Relaxed structures: Cu3PS4

One point defect at a time was put into Cu3PS4: Cu-on-S antisite (site 1 of 3); Cu vacancy (site 1 of 2); S-on-Cu antisite (site 2 of 2). The perfect cell has 32 atoms. Its lattice was held, and the atoms relaxed.

Cu3PS4 (Pmn21), relaxed in PBE (VASP):
{"group": "Pmn2_1", "cell": {"a": 7.29, "b": 6.351, "c": 6.087}, "sites": [["Cu", "2a", 0, 0.6503, 0.0963], ["Cu", "4b", 0.2468, 0.8244, 0.5881], ["P", "2a", 0, 0.3254, 0.5984], ["S", "2a", 0, 0.3207, 0.2535], ["S", "2a", 0, 0.6349, 0.7185], ["S", "4b", 0.237, 0.168, 0.7132]]}

A neutral Cu-on-S antisite (site 1 of 3) in Cu3PS4 (Pmn21), 32-atom cell, relaxed in PBE (VASP):
32
Lattice="0 6.3507 6.0869 0 -6.3507 6.0869 7.2904 0 6.0869" pbc="T T T"
Cu 1.73 1.084 2.517
S 0.009 -2.028 4.559
S 1.877 1.092 4.804
Cu 1.959 -1.075 5.334
P 3.637 2.073 5.476
S 3.585 -4.354 7.595
S 3.696 2.01 7.575
S 5.544 -1.061 7.829
Cu 1.916 -0.99 7.842
S 1.741 5.258 7.817
P 7.288 -2.063 8.528
P 0.026 -1.996 8.499
Cu 3.605 4.082 8.548
Cu 3.868 -2.357 8.58
Cu 5.527 1.099 8.625
Cu 1.86 1.416 8.668
S 7.245 4.285 10.634
S 3.62 -2.31 10.821
S 3.692 3.998 10.844
S 5.358 -5.277 10.867
S 5.347 1.029 10.895
S 1.875 1.062 10.877
Cu 7.254 -4.107 11.631
Cu 1.784 -1.131 11.603
P 3.628 2.034 11.58
Cu 7.238 2.217 11.6
Cu 5.46 5.262 11.643
Cu 5.433 -1.155 11.672
S 7.26 -4.022 13.91
S 5.47 -1.104 13.944
S 7.25 2.295 13.895
Cu 5.446 1.085 14.666

A neutral Cu vacancy (site 1 of 2) in Cu3PS4 (Pmn21), 32-atom cell, spin-polarized, relaxed in PBE (VASP):
31
Lattice="0 6.3507 6.0869 0 -6.3507 6.0869 7.2904 0 6.0869" pbc="T T T"
P 0.021 -2.072 2.482
S 0.023 4.31 4.571
S 1.897 1.047 4.785
Cu 0.004 -4.074 5.499
Cu 1.777 -1.161 5.537
P 3.623 2.089 5.46
S 3.658 -4.299 7.583
S 3.633 2.038 7.58
S 1.729 -1.088 7.835
S 5.578 -1.076 7.827
S 1.745 5.276 7.822
Cu 3.695 4.144 8.541
Cu 1.804 -5.225 8.579
Cu 3.656 -2.226 8.603
Cu 1.802 1.105 8.59
Cu 5.469 1.118 8.61
S 7.184 -1.985 10.614
S 3.628 4.072 10.843
S 5.363 -5.281 10.87
S 3.726 -2.322 10.887
S 1.917 1.085 10.882
S 5.339 1.054 10.893
P 3.679 2.08 11.549
Cu 1.899 -1.133 11.618
Cu 7.257 2.204 11.597
Cu 5.459 5.234 11.635
S 7.279 -4.036 13.89
S 5.609 -1.092 13.868
S 7.289 2.304 13.891
P 7.26 -2.046 14.636
Cu 5.486 1.07 14.663

A neutral S-on-Cu antisite (site 2 of 2) in Cu3PS4 (Pmn21), 32-atom cell, spin-polarized, relaxed in PBE (VASP):
32
Lattice="0 6.3507 6.0869 0 -6.3507 6.0869 7.2904 0 6.0869" pbc="T T T"
P 0.042 -2.037 2.369
S 0.018 -2.073 4.484
S 1.88 1.009 4.741
Cu 1.838 -1.172 5.496
Cu 0.004 2.21 5.47
P 3.599 1.856 5.584
S 3.634 -4.222 7.511
S 5.79 -0.938 7.645
S 0.001 -4.021 7.747
S 1.636 -1.064 7.746
S 3.616 1.868 7.661
S 1.81 5.281 7.875
Cu 1.841 -5.199 8.531
Cu 3.675 4.029 8.51
Cu 1.689 1.056 8.561
Cu 5.55 1.134 8.594
S 4.137 -1.933 9.543
S 7.261 4.271 10.527
S 5.344 -5.274 10.792
S 1.882 1.085 10.814
S 5.386 1.095 10.845
S 3.635 4.001 10.792
S 3.419 -2.367 11.389
Cu 5.421 -1.139 11.449
Cu 7.256 -4.144 11.55
Cu 5.44 5.228 11.5
P 3.63 2.039 11.561
Cu 1.552 -0.955 11.694
S 5.501 -1.087 13.824
S 7.268 2.336 13.84
P 7.268 -2.034 14.499
Cu 5.429 1.097 14.57
